Crystal record: Ti2NbCN2 (I4/mmm)

This crystal was built from Ti2HfCN2 (I4/mmm; itself made from TiN by substitution) by replacing Hf by Nb.

Method
We optimised the atoms and lattice with plane-wave PBEsol, keeping the symmetry. For comparison we relaxed it with the machine-learned potential PET-OMat-S.

Computing times, on virtual CPUs of a shared Intel Xeon (Granite Rapids) server
Method | k-points | One run
PBEsol | 11×11×11 | 32 s on 1 CPU
r2SCAN | 11×11×11 | 20 s on 1 CPU
PET-OMat-S | n/a | under 1 s on 1 CPU
One run is the wall time to compute the 6-atom cell from scratch, at fixed geometry with those k-points, plus any analysis of its bands, orbitals and charges, which differs between methods.

The formation energy's elemental references include diamond-cubic C. The plasma energy is the unscreened one, from the bands' slopes on the Fermi surface, which was sampled on a fine grid of its own, and not on the k-mesh. It is not the plasmon's energy, which is shifted by transitions between bands. Among metals that have been measured, Drude fits to optical data mostly come within 10% of such values for simple and noble metals. They are up to about 40% lower for transition metals and their compounds, and lower still for strongly correlated ones. The mean over directions is a root mean square, and can be far from the value in any one direction: here the values in the basal plane and along c differ by a factor of up to 1.7. The resistivity is only the part that phonons cause in a perfect, ordered crystal, by the Boltzmann equation with harmonic phonons and no thermal expansion. In tests, half of 39 compounds measured 1.2 to 2 times PBEsol's, in part from their defects. A third measured more, carbides often several times as much, and a few somewhat less. The mean over directions is the inverse of the mean conductivity, and is near a polycrystal's value.

Structure
{"space_group": "I4/mmm (No. 139)", "abc_angstrom": [3.046, 3.046, 12.85], "angles": [90, 90, 90], "sites": [["C", "2b", 0, 0, 0.5], ["N", "4e", 0, 0, 0.1704], ["Ti", "4e", 0, 0, 0.3334], ["Nb", "2a", 0, 0, 0]]}

Stability
At 0 K, PBEsol finds no imaginary vibration in a supercell of 162 atoms.

Properties
Method | Formation energy (eV/atom) | Volume per atom (Å³) | Resistivity from phonons at 300 K (mean over directions), in μΩ cm | Drude plasma energy (mean over directions), in eV
PBEsol | −1.447 | 9.93 | 17.5 | 6.48
PET-OMat-S | −1.304 | 10.31 | n/a | n/a

It has no band gap in PBEsol, and the states at the Fermi level are mainly Ti d and Nb d.